Relaxed structures: Si2CN4

In Si2CN4, one N atom in 16 (3-fold site) was replaced by Ge or Te. All runs used one cell of 28 atoms, in which the atoms and the lattice relaxed.

Ge substituting for N (3-fold site) in Si2CN4 (Pc), 1 in 16, spin-polarized, relaxed in HSE06 (VASP) (doubtful: two programs disagree under PBEsol):
28
Lattice="-5.5968 0.0249 -5.0094 5.6231 0.0754 -5.0377 -0.0243 -6.8473 -2.4377" pbc="T T T"
C 0.023 -6.625 -12.332
Si -0.708 -2.544 -10.138
N -0.179 -0.961 -9.898
C -2.672 -6.617 -9.575
Ge 0.458 -4.365 -9.36
Si 3.226 -2.808 -7.57
Si -2.203 -2.591 -7.493
N 2.73 -1.182 -7.493
N -2.414 -0.949 -7.151
Si 0.498 -4.213 -7.109
N -3.499 -3.517 -6.802
N 4.79 -2.943 -6.832
N 2.068 -3.658 -6.59
N -0.785 -3.141 -6.59
N 0.368 -5.788 -6.454
N -2.429 -5.823 -5.502
Si -3.111 -4.281 -5.27
Si 2.235 -3.878 -4.88
Si -0.656 -2.748 -4.906
N -0.488 -1.093 -4.641
N 2.731 -5.456 -4.489
C -0.038 -0.02 -4.347
N 0.682 -3.559 -4.17
N -2.135 -3.322 -4.195
N 3.415 -2.807 -4.214
C -2.644 -0.12 -2.766
Si 0.531 -3.892 -2.479
N 0.234 -5.549 -2.228

Ge substituting for N (3-fold site) in Si2CN4 (Pc), 1 in 16, spin-polarized, relaxed in PBEsol (GPAW) (doubtful: two programs disagree under PBEsol):
28
Lattice="-5.6114 -0.0032 -5.0213 5.6357 0.0867 -5.0471 -0.0488 -6.8854 -2.4547" pbc="T T T"
C 0.012 -6.684 -12.347
Si -0.712 -2.58 -10.166
N -0.16 -0.989 -9.913
C -2.688 -6.665 -9.587
N -2.837 -5.464 -9.496
Ge 0.416 -4.458 -9.413
Si 3.205 -2.811 -7.6
Si -2.228 -2.617 -7.523
N 2.691 -1.177 -7.519
N -5.391 -5.585 -7.212
Si 0.481 -4.267 -7.143
N -2.436 -0.971 -7.143
N 4.783 -2.93 -6.863
N -3.528 -3.556 -6.832
N 2.056 -3.691 -6.623
N -0.801 -3.172 -6.626
N 0.374 -5.846 -6.449
N -2.415 -5.869 -5.54
Si -3.139 -4.331 -5.294
Si 2.232 -3.893 -4.901
Si -0.678 -2.768 -4.932
N -0.517 -1.1 -4.652
C -0.037 -0.033 -4.344
N 0.662 -3.598 -4.194
N -2.167 -3.347 -4.22
N 3.397 -2.779 -4.245
C -2.647 -0.13 -2.788
Si 0.51 -3.916 -2.49

Ge substituting for N (3-fold site) in Si2CN4 (Pc), 1 in 16, spin-polarized, relaxed in r2SCAN (VASP) (doubtful: two programs disagree under PBEsol):
28
Lattice="-5.5853 0.001 -5.0023 5.6143 0.0816 -5.0333 -0.0421 -6.8452 -2.447" pbc="T T T"
C 0.028 -6.654 -12.332
Si -0.705 -2.57 -10.13
N -0.137 -1 -9.874
C -2.684 -6.625 -9.559
Ge 0.439 -4.413 -9.358
Si 3.208 -2.805 -7.572
Si -2.213 -2.602 -7.495
N 2.701 -1.181 -7.481
Si 0.488 -4.237 -7.111
N -2.434 -0.966 -7.13
N -3.505 -3.537 -6.804
N 4.774 -2.933 -6.834
N 2.057 -3.67 -6.598
N -0.788 -3.148 -6.601
N 0.37 -5.805 -6.422
N -2.416 -5.83 -5.515
Si -3.123 -4.299 -5.269
Si 2.224 -3.867 -4.886
Si -0.67 -2.747 -4.917
N -0.513 -1.089 -4.649
N 2.741 -5.431 -4.462
C -0.036 -0.029 -4.331
N 0.668 -3.555 -4.18
N -2.149 -3.324 -4.202
N 3.393 -2.778 -4.226
C -2.637 -0.128 -2.766
Si 0.518 -3.893 -2.491
N 0.22 -5.553 -2.247

Te substituting for N (3-fold site) in Si2CN4 (Pc), 1 in 16, spin-polarized, relaxed in HSE06 (VASP):
28
Lattice="-5.5535 0.051 -4.9868 5.5814 0.1068 -5.0178 -0.0271 -6.8722 -2.391" pbc="T T T"
Si -0.638 -2.327 -10.039
C -2.669 -6.627 -9.493
Te 0.352 -4.958 -9.341
N -2.073 -2.819 -9.125
Si 3.251 -2.767 -7.495
N 2.727 -1.147 -7.497
C 5.328 -6.475 -7.431
Si -2.148 -2.572 -7.416
N -2.394 -0.933 -7.083
Si 0.537 -4.226 -7.021
N -3.439 -3.495 -6.693
N 4.804 -2.901 -6.739
N 2.098 -3.651 -6.547
N -0.715 -3.11 -6.538
N 0.367 -5.771 -6.295
N -2.37 -5.842 -5.462
Si -3.046 -4.302 -5.202
N 4.793 -0.663 -5.102
Si 2.277 -3.882 -4.829
Si -0.607 -2.715 -4.85
N -0.466 -1.055 -4.559
N 2.678 -5.493 -4.463
C -0.018 0.015 -4.246
N 0.742 -3.491 -4.118
N -2.086 -3.334 -4.139
C -2.591 -0.117 -2.773
Si 0.565 -3.861 -2.436
N 0.311 -5.523 -2.301

Te substituting for N (3-fold site) in Si2CN4 (Pc), 1 in 16, spin-polarized, relaxed in PBEsol (GPAW):
28
Lattice="-5.5711 0.0209 -5.0016 5.5959 0.1167 -5.0284 -0.0525 -6.9187 -2.4117" pbc="T T T"
Si -0.628 -2.385 -10.065
C -2.699 -6.692 -9.521
Te 0.31 -5.009 -9.398
C 5.341 -6.526 -7.454
Si 3.237 -2.775 -7.52
Si -2.179 -2.609 -7.453
N 2.709 -1.143 -7.494
Si 0.517 -4.274 -7.063
N -2.415 -0.962 -7.092
N 4.8 -2.916 -6.767
N -3.472 -3.542 -6.726
N 2.085 -3.689 -6.584
N -0.736 -3.143 -6.576
N 0.365 -5.831 -6.322
N -2.366 -5.889 -5.469
Si -3.08 -4.348 -5.222
N 4.827 -0.673 -5.119
Si 2.268 -3.906 -4.856
Si -0.635 -2.734 -4.879
N -0.5 -1.061 -4.579
N 2.693 -5.516 -4.458
C -0.024 0.006 -4.264
N -2.124 -3.351 -4.164
N 3.466 -2.865 -4.169
N 0.717 -3.53 -4.147
C -2.591 -0.121 -2.762
Si 0.545 -3.902 -2.455
N 0.324 -5.581 -2.286

Te substituting for N (3-fold site) in Si2CN4 (Pc), 1 in 16, spin-polarized, relaxed in r2SCAN (VASP):
28
Lattice="-5.5516 0.0352 -4.9827 5.582 0.1201 -5.016 -0.0445 -6.8703 -2.3913" pbc="T T T"
Si -0.643 -2.318 -10.033
C -2.69 -6.63 -9.471
Te 0.343 -4.985 -9.338
N -2.081 -2.813 -9.123
Si 3.244 -2.762 -7.495
N 2.706 -1.144 -7.494
C 5.303 -6.452 -7.445
Si -2.156 -2.579 -7.412
N -2.415 -0.945 -7.058
Si 0.533 -4.241 -7.018
N -3.444 -3.51 -6.69
N 4.799 -2.883 -6.738
N 2.096 -3.658 -6.549
N -0.715 -3.113 -6.543
N 0.369 -5.78 -6.266
N -2.364 -5.854 -5.469
Si -3.053 -4.318 -5.197
N 4.765 -0.637 -5.1
Si -0.615 -2.71 -4.854
Si 2.273 -3.87 -4.829
N -0.489 -1.048 -4.562
N 2.677 -5.475 -4.437
C -0.014 0.011 -4.233
N 0.738 -3.475 -4.12
N -2.092 -3.342 -4.141
C -2.586 -0.13 -2.776
Si 0.56 -3.854 -2.441
N 0.308 -5.521 -2.327
